Relaxed structures: WCo2Ni2Si7

The amount of Ga in WCo2Ni2Si7 was varied, by putting it in place of one Si atom (next to 1 Co, 3 Ni, 3 Si and 3 W) in cells of 36 and 12 atoms. In each cell the atoms and the lattice relaxed.

WCo2Ni2Si7 (R3m), relaxed in r2SCAN (VASP):
{"group": "R3m", "cell": {"a": 3.777, "c": 38.228}, "sites": [["Co", "3a", 0, 0, 0.2506], ["Co", "3a", 0, 0, 0.5022], ["Ni", "3a", 0, 0, 0.7479], ["Ni", "3a", 0, 0, 0.9991], ["Si", "3a", 0, 0, 0.0593], ["Si", "3a", 0, 0, 0.1909], ["Si", "3a", 0, 0, 0.3097], ["Si", "3a", 0, 0, 0.4381], ["Si", "3a", 0, 0, 0.5647], ["Si", "3a", 0, 0, 0.6864], ["Si", "3a", 0, 0, 0.9372], ["W", "3a", 0, 0, 0.814]]}

Ga substituting for Si (next to 1 Co, 3 Ni, 3 Si and 3 W) in WCo2Ni2Si7 (R3m), 4.76% Ga, relaxed in PBEsol (VASP):
36
Lattice="0.0001 6.559 -0.0003 5.6804 3.2796 -0.0007 -1.8923 -1.0925 -12.7085" pbc="T T T"
Ni 0.01 2.192 -12.675
Ni 3.779 2.192 -12.675
Ni 1.895 5.456 -12.675
Si 0.001 0 -11.824
Si 1.894 3.28 -11.811
Si 3.788 6.56 -11.825
Si 0.004 2.188 -10.311
Si 3.785 2.19 -10.312
Si 1.896 5.462 -10.312
Co 0.002 6.559 -9.555
Co 3.788 6.561 -9.556
Co 1.894 3.28 -9.542
Si 0.001 4.374 -8.82
Si 3.789 4.374 -8.82
Si 1.895 7.652 -8.821
Si -0.001 0.001 -7.266
Si 1.896 3.281 -7.261
Si 3.788 6.558 -7.267
Co 0 4.374 -6.427
Co 3.789 4.374 -6.44
Co 1.895 7.651 -6.427
W 0.006 2.189 -5.619
W 1.889 5.469 -5.619
W 3.787 8.74 -5.619
Si 1.894 1.093 -3.993
Si 0 4.373 -3.993
Ga 3.787 4.373 -3.944
Ni 0.056 2.219 -3.1
Ni 1.837 5.498 -3.1
Ni 3.787 8.68 -3.1
Si -0.023 0.014 -2.283
Si 1.916 3.293 -2.283
Si 3.787 6.532 -2.283
Si 0.011 2.192 -0.76
Si 1.882 5.472 -0.76
Si 3.787 8.733 -0.76

Ga substituting for Si (next to 1 Co, 3 Ni, 3 Si and 3 W) in WCo2Ni2Si7 (R3m), 14.3% Ga, relaxed in PBEsol (VASP):
12
Lattice="1.9136 3.3145 0 -1.9136 3.3145 0 0 -2.2097 12.5126" pbc="T T T"
Ni 0 0 0.047
Si 0 4.419 0.826
Si 0 0 2.392
Co 0 4.419 3.089
Si 0 2.21 3.797
Si 0 4.419 5.369
Co 0 2.21 6.166
W 0 0 6.971
Ga 0 2.21 8.632
Ni 0 0 9.506
Si 0 4.419 10.229
Si 0 0 11.795

Ga substituting for Si (next to 1 Co, 3 Ni, 3 Si and 3 W) in WCo2Ni2Si7 (R3m), 14.3% Ga, relaxed in r2SCAN (VASP):
12
Lattice="1.9146 3.3161 0 -1.9146 3.3161 0 0 -2.2107 12.5266" pbc="T T T"
Ni 0 0 0.045
Si 0 4.421 0.827
Si 0 0 2.39
Co 0 4.421 3.089
Si 0 2.211 3.795
Si 0 4.421 5.363
Co 0 2.211 6.175
W 0 0 6.977
Ga 0 2.211 8.659
Ni 0 0 9.52
Si 0 4.421 10.247
Si 0 0 11.808
